Relaxed structures: RbNbAsO5Cl

Films of RbNbAsO5Cl with (100) faces were cut to different thicknesses. Each has the bulk's composition, and bare surfaces. The in-plane lattice was held at the bulk's, and all atoms relaxed.

RbNbAsO5Cl (P4/nmm), relaxed in r2SCAN+D3(BJ)-ATM:
{"group": "P4/nmm", "origin": 2, "cell": {"a": 6.671, "c": 7.69}, "sites": [["As", "2b", 0.25, 0.75, 0.5], ["Cl", "2c", 0.25, 0.25, 0.9484], ["Nb", "2c", 0.25, 0.25, 0.601], ["O", "2c", 0.25, 0.25, 0.3791], ["O", "8i", 0.0525, 0.75, 0.3639], ["Rb", "2a", 0.25, 0.75, 0]]}

The (100) surface of RbNbAsO5Cl (P4/nmm), 6.7 Å film, relaxed in HSE06:
18
Lattice="6.6798 0 0 0 7.8957 0 0 0 18.9864" pbc="T T F"
Cl 3.34 1.934 5.831
Rb 0 0.565 6.589
O 0 5.74 6.937
O 3.34 5.238 7.345
O 1.327 3.312 7.549
O 5.352 3.312 7.549
Nb 3.34 3.579 7.635
As 0 4.358 7.783
O 3.34 3.203 9.512
O 0 4.693 9.475
As 3.34 3.537 11.203
Nb 0 4.316 11.351
O 2.013 4.584 11.437
O 4.667 4.584 11.437
O 0 2.658 11.641
O 3.34 2.156 12.049
Rb 3.34 7.33 12.397
Cl 0 5.962 13.156

The (100) surface of RbNbAsO5Cl (P4/nmm), 6.7 Å film, relaxed in PBEsol:
18
Lattice="6.6764 0 0 0 7.7489 0 0 0 18.9864" pbc="T T F"
Cl 3.338 1.894 5.848
Rb 0 0.625 6.616
O 0 5.657 6.83
O 3.338 5.176 7.473
O 1.326 3.224 7.564
O 5.35 3.224 7.564
Nb 3.338 3.486 7.686
As 0 4.311 7.751
O 0 4.742 9.441
O 3.338 3.007 9.545
As 3.338 3.438 11.235
Nb 0 4.263 11.3
O 2.012 4.525 11.422
O 4.665 4.525 11.422
O 0 2.573 11.513
O 3.338 2.092 12.156
Rb 3.338 7.124 12.37
Cl 0 5.855 13.138

The (100) surface of RbNbAsO5Cl (P4/nmm), 6.7 Å film, relaxed in r2SCAN:
18
Lattice="6.6874 0 0 0 7.7704 0 0 0 18.9864" pbc="T T F"
Cl 3.344 1.916 5.823
Rb 0 0.623 6.589
O 0 5.652 6.84
O 3.344 5.191 7.474
O 1.325 3.246 7.578
O 5.363 3.246 7.578
Nb 3.344 3.505 7.683
As 0 4.317 7.761
O 0 4.746 9.439
O 3.344 3.025 9.548
As 3.344 3.453 11.225
Nb 0 4.265 11.303
O 2.019 4.524 11.408
O 4.668 4.524 11.408
O 0 2.579 11.512
O 3.344 2.119 12.147
Rb 3.344 7.148 12.398
Cl 0 5.855 13.164

The (100) surface of RbNbAsO5Cl (P4/nmm), 6.7 Å film, relaxed in r2SCAN+D3(BJ)-ATM:
18
Lattice="6.6704 0 0 0 7.6919 0 0 0 18.9864" pbc="T T F"
Cl 3.335 1.879 5.84
Rb 0 0.607 6.604
O 0 5.567 6.782
O 3.335 5.138 7.539
O 1.32 3.19 7.608
O 5.35 3.19 7.608
Nb 3.335 3.448 7.717
As 0 4.27 7.755
O 0 4.763 9.413
O 3.335 2.929 9.573
As 3.335 3.422 11.231
Nb 0 4.244 11.27
O 0 2.554 11.447
O 2.015 4.502 11.378
O 4.656 4.502 11.378
O 3.335 2.125 12.205
Rb 3.335 7.085 12.383
Cl 0 5.813 13.146

The (100) surface of RbNbAsO5Cl (P4/nmm), 10.0 Å film, relaxed in HSE06:
27
Lattice="6.6798 0 0 0 7.8957 0 0 0 22.3248" pbc="T T F"
Cl 3.34 1.312 6.253
O 0 4.935 6.469
Rb 0 7.654 7.09
O 3.34 4.752 7.398
Nb 3.34 3.129 7.84
As 0 3.953 7.759
O 1.348 2.888 7.871
O 5.332 2.888 7.871
O 0 4.895 9.184
O 3.34 2.878 9.829
O 0 2.948 11.162
As 3.34 3.911 11.162
Nb 0 4.639 11.162
O 2.034 4.946 11.162
O 4.646 4.946 11.162
Cl 0 7.368 11.162
Rb 3.34 7.76 11.162
O 3.34 2.878 12.496
O 0 4.895 13.14
O 1.348 2.888 14.454
O 5.332 2.888 14.454
Nb 3.34 3.129 14.485
As 0 3.953 14.566
O 3.34 4.752 14.926
Rb 0 7.654 15.235
O 0 4.935 15.856
Cl 3.34 1.312 16.072

The (100) surface of RbNbAsO5Cl (P4/nmm), 10.0 Å film, relaxed in PBEsol:
27
Lattice="6.6764 0 0 0 7.7489 0 0 0 22.3248" pbc="T T F"
Cl 3.338 1.274 6.231
O 0 4.871 6.45
Rb 0 7.56 7.237
O 3.338 4.691 7.416
Nb 3.338 3.045 7.843
As 0 3.887 7.753
O 1.346 2.791 7.879
O 5.33 2.791 7.879
O 0 4.856 9.183
O 3.338 2.755 9.832
O 0 2.863 11.162
As 3.338 3.82 11.162
Nb 0 4.574 11.162
O 2.034 4.884 11.162
O 4.642 4.884 11.162
Cl 0 7.264 11.162
Rb 3.338 7.613 11.162
O 3.338 2.755 12.493
O 0 4.856 13.141
O 1.346 2.791 14.446
O 5.33 2.791 14.446
Nb 3.338 3.045 14.482
As 0 3.887 14.572
O 3.338 4.691 14.909
Rb 0 7.56 15.087
O 0 4.871 15.874
Cl 3.338 1.274 16.094

The (100) surface of RbNbAsO5Cl (P4/nmm), 10.0 Å film, relaxed in r2SCAN:
27
Lattice="6.6874 0 0 0 7.7704 0 0 0 22.3248" pbc="T T F"
Cl 3.344 1.252 6.25
O 0 4.857 6.458
Rb 0 7.582 7.267
O 3.344 4.7 7.412
Nb 3.344 3.059 7.844
As 0 3.89 7.761
O 1.343 2.811 7.896
O 5.344 2.811 7.896
O 0 4.86 9.178
O 3.344 2.787 9.838
O 0 2.877 11.162
As 3.344 3.84 11.162
Nb 0 4.583 11.162
O 2.041 4.887 11.162
O 4.647 4.887 11.162
Cl 0 7.307 11.162
Rb 3.344 7.662 11.162
O 3.344 2.787 12.487
O 0 4.86 13.146
O 1.343 2.811 14.429
O 5.344 2.811 14.429
Nb 3.344 3.059 14.481
As 0 3.89 14.564
O 3.344 4.7 14.912
Rb 0 7.582 15.058
O 0 4.857 15.867
Cl 3.344 1.252 16.074

The (100) surface of RbNbAsO5Cl (P4/nmm), 10.0 Å film, relaxed in r2SCAN+D3(BJ)-ATM:
27
Lattice="6.6704 0 0 0 7.6919 0 0 0 22.3248" pbc="T T F"
Cl 3.335 1.196 6.278
O 0 4.806 6.46
Rb 0 7.521 7.335
O 3.335 4.657 7.415
As 0 3.849 7.769
O 1.338 2.766 7.914
O 5.332 2.766 7.914
Nb 3.335 3.017 7.85
O 0 4.83 9.179
O 3.335 2.749 9.844
O 0 2.847 11.162
As 3.335 3.806 11.162
Nb 0 4.552 11.162
O 2.036 4.858 11.162
O 4.634 4.858 11.162
Cl 0 7.269 11.162
Rb 3.335 7.605 11.162
O 3.335 2.749 12.481
O 0 4.83 13.146
O 1.338 2.766 14.411
O 5.332 2.766 14.411
Nb 3.335 3.017 14.474
As 0 3.849 14.555
O 3.335 4.657 14.91
Rb 0 7.521 14.99
O 0 4.806 15.865
Cl 3.335 1.196 16.047

The (100) surface of RbNbAsO5Cl (P4/nmm), 13.4 Å film, relaxed in HSE06:
36
Lattice="6.6798 0 0 0 7.8957 0 0 0 25.6631" pbc="T T F"
Cl 3.34 0.571 6.442
O 0 4.317 6.538
O 3.34 4.055 7.238
Rb 0 7.069 7.2
As 0 3.292 7.789
O 1.343 2.241 7.927
O 5.336 2.241 7.927
Nb 3.34 2.507 7.885
O 0 4.199 9.25
O 3.34 2.573 9.873
Cl 0 7.101 10.749
O 2.021 4.678 11.103
O 4.658 4.678 11.103
As 3.34 3.641 11.183
Nb 0 4.424 11.161
O 0 2.817 11.731
Rb 3.34 7.301 11.792
O 3.34 2.681 12.553
O 0 5.215 13.11
Rb 0 0.594 13.871
O 3.34 5.079 13.932
Nb 3.34 3.472 14.502
As 0 4.255 14.48
O 1.319 3.218 14.56
O 5.361 3.218 14.56
Cl 3.34 0.794 14.914
O 0 5.322 15.79
O 3.34 3.696 16.413
O 1.997 5.655 17.736
O 4.683 5.655 17.736
Nb 0 5.388 17.778
As 3.34 4.604 17.874
O 0 3.841 18.425
Rb 3.34 0.827 18.463
O 3.34 3.579 19.125
Cl 0 7.324 19.221

The (100) surface of RbNbAsO5Cl (P4/nmm), 13.4 Å film, relaxed in PBEsol:
36
Lattice="6.6764 0 0 0 7.7489 0 0 0 25.6631" pbc="T T F"
Cl 3.338 0.493 6.445
O 0 4.264 6.527
O 3.338 3.984 7.235
Rb 0 6.989 7.291
As 0 3.215 7.773
O 1.341 2.132 7.911
O 5.335 2.132 7.911
Nb 3.338 2.417 7.884
O 0 4.111 9.261
O 3.338 2.471 9.872
Cl 0 6.996 10.768
O 2.019 4.621 11.099
O 4.657 4.621 11.099
As 3.338 3.559 11.189
Nb 0 4.363 11.17
O 0 2.754 11.799
Rb 3.338 7.175 11.814
O 3.338 2.559 12.552
O 0 5.19 13.111
Rb 0 0.574 13.849
O 3.338 4.995 13.864
Nb 3.338 3.386 14.493
As 0 4.189 14.474
O 1.319 3.128 14.565
O 5.357 3.128 14.565
Cl 3.338 0.753 14.895
O 0 5.278 15.791
O 3.338 3.638 16.402
Nb 0 5.332 17.779
O 1.997 5.616 17.752
O 4.68 5.616 17.752
As 3.338 4.534 17.89
Rb 3.338 0.76 18.372
O 0 3.764 18.429
O 3.338 3.485 19.136
Cl 0 7.256 19.218

The (100) surface of RbNbAsO5Cl (P4/nmm), 13.4 Å film, relaxed in r2SCAN:
36
Lattice="6.6874 0 0 0 7.7704 0 0 0 25.6631" pbc="T T F"
Cl 3.344 0.493 6.442
O 0 4.208 6.508
O 3.344 3.988 7.263
Rb 0 6.974 7.263
As 0 3.207 7.781
O 1.34 2.145 7.945
O 5.347 2.145 7.945
Nb 3.344 2.421 7.899
O 0 4.148 9.229
O 3.344 2.472 9.897
Cl 0 7.034 10.738
O 2.028 4.615 11.098
O 4.66 4.615 11.098
As 3.344 3.568 11.19
Nb 0 4.362 11.151
O 0 2.745 11.741
Rb 3.344 7.237 11.78
O 3.344 2.6 12.563
O 0 5.17 13.1
Rb 0 0.533 13.883
O 3.344 5.025 13.922
Nb 3.344 3.409 14.512
As 0 4.202 14.473
O 1.316 3.156 14.565
O 5.371 3.156 14.565
Cl 3.344 0.737 14.925
O 0 5.299 15.766
O 3.344 3.623 16.434
O 2.003 5.625 17.718
O 4.684 5.625 17.718
Nb 0 5.35 17.764
As 3.344 4.563 17.882
Rb 3.344 0.797 18.4
O 0 3.782 18.401
O 3.344 3.562 19.155
Cl 0 7.277 19.221

The (100) surface of RbNbAsO5Cl (P4/nmm), 13.4 Å film, relaxed in r2SCAN+D3(BJ)-ATM:
36
Lattice="6.6704 0 0 0 7.6919 0 0 0 25.6631" pbc="T T F"
Cl 3.335 0.308 6.539
O 0 4.006 6.498
O 3.335 3.826 7.28
Rb 0 6.77 7.298
As 0 3.054 7.808
Nb 3.335 2.271 7.948
O 1.336 1.996 8.009
O 5.334 1.996 8.009
O 0 4.054 9.217
O 3.335 2.366 9.944
Cl 0 6.957 10.712
Nb 0 4.296 11.138
O 2.023 4.55 11.081
O 4.647 4.55 11.081
As 3.335 3.503 11.2
O 0 2.687 11.752
Rb 3.335 7.182 11.766
O 3.335 2.564 12.59
O 0 5.128 13.073
Rb 0 0.51 13.897
O 3.335 5.004 13.911
Nb 3.335 3.396 14.525
As 0 4.189 14.463
O 1.312 3.142 14.582
O 5.359 3.142 14.582
Cl 3.335 0.735 14.951
O 0 5.326 15.72
O 3.335 3.638 16.446
Nb 0 5.421 17.715
O 1.999 5.696 17.654
O 4.672 5.696 17.654
As 3.335 4.638 17.856
Rb 3.335 0.922 18.365
O 0 3.866 18.383
Cl 0 7.384 19.124
O 3.335 3.685 19.165
